Crystal record: Mo3ZrSeTe7 (P3m1)

Mo3ZrSeTe7 was built from Mo3VSeTe7 (P3m1; itself made from MoTe2 by substitution) by replacing V by Zr.

Method
We optimised the atoms and lattice with plane-wave r2SCAN+rVV10 in VASP, keeping the symmetry. We then ran LDA (GPAW) on the result. For comparison we relaxed it with rev-vdW-DF2 (VASP).

Computing times, on virtual CPUs of a shared Intel Xeon server
Method | k-points | One run
r2SCAN+rVV10 (VASP) | 11×11×1 | not given
rev-vdW-DF2 (VASP) | 11×11×1 | not given
LDA (GPAW) | 11×11×1 | 5.6 min on 2 CPUs
LAK (VASP) | 11×11×1 | not given
HSE03 (VASP) | 6×6×1 | not given
One run is the wall time to compute the 12-atom cell from scratch, at fixed geometry with those k-points, plus any analysis of its bands, orbitals and charges, which differs between methods.

The density of states is a broadened average over interpolated bands, and can be 20% or more from the value at the Fermi level itself.

Structure
The crystal is trigonal (P3m1). Its primitive cell in extended XYZ format, in Å:
12
Lattice="3.591 0 0 -1.7955 -3.1099 0 0 0 -28.1481" pbc="T T T"
Zr 0 -2.073 -10.516
Se 0 0 -26.375
Mo 0 -2.073 -24.821
Mo 0 0 -17.742
Mo 0 0 -3.298
Te 0 -2.073 -19.52
Te 0 0 -23.025
Te 0 -2.073 -15.959
Te 0 -2.073 -5.078
Te 0 0 -12.498
Te 0 0 -8.539
Te 0 -2.073 -1.518

Properties
Method | Formation energy (eV/atom) | Volume per atom (Å³) | Density of states within 0.4 eV of E_F (states/eV per atom)
r2SCAN+rVV10 | −0.451 | 26.20 | 0.25
rev-vdW-DF2 | n/a | 25.62 | 0.31
LDA | n/a | n/a | 0.30

It has no band gap in r2SCAN+rVV10, and the states at the Fermi level are mainly Te p and Zr d.